Relaxed structures: WMoSe2Te2

In WMoSe2Te2, one Se atom in 8 (next to 3 Mo) was replaced by S or Sb. All runs used one cell of 24 atoms, in which the atoms and the lattice relaxed.

S substituting for Se (next to 3 Mo) in WMoSe2Te2 (P3m1), 1 in 8, relaxed in rev-vdW-DF2 (VASP):
{"group": "P3m1", "cell": {"a": 6.818, "c": 13.488}, "sites": [["Mo", "1c", "2/3", "1/3", 0.7582], ["Mo", "3d", 0.1643, 0.3285, 0.7581], ["S", "1a", 0, 0, 0.8665], ["Se", "1c", "2/3", "1/3", 0.3767], ["Se", "3d", 0.0003, 0.5001, 0.8783], ["Se", "3d", 0.1668, 0.3337, 0.3768], ["Te", "1a", 0, 0, 0.616], ["Te", "1c", "2/3", "1/3", 0.1158], ["Te", "3d", 0.0005, 0.5002, 0.6194], ["Te", "3d", 0.1663, 0.3327, 0.1156], ["W", "1a", 0, 0, 0.2559], ["W", "3d", 0.0002, 0.5001, 0.2555]]}

Sb substituting for Se (next to 3 Mo) in WMoSe2Te2 (P3m1), 1 in 8, relaxed in rev-vdW-DF2 (VASP):
{"group": "P3m1", "cell": {"a": 6.882, "c": 13.406}, "sites": [["Mo", "1c", "2/3", "1/3", 0.7565], ["Mo", "3d", 0.1699, 0.3398, 0.7556], ["Sb", "1a", 0, 0, 0.8926], ["Se", "1c", "2/3", "1/3", 0.3763], ["Se", "3d", 0.0001, 0.5, 0.8757], ["Se", "3d", 0.1664, 0.3329, 0.3763], ["Te", "1a", 0, 0, 0.6211], ["Te", "1c", "2/3", "1/3", 0.1154], ["Te", "3d", 0.1669, 0.3338, 0.1156], ["Te", "3d", 0.501, 0.0019, 0.6156], ["W", "1a", 0, 0, 0.255], ["W", "3d", 0.5002, 0.0003, 0.2556]]}
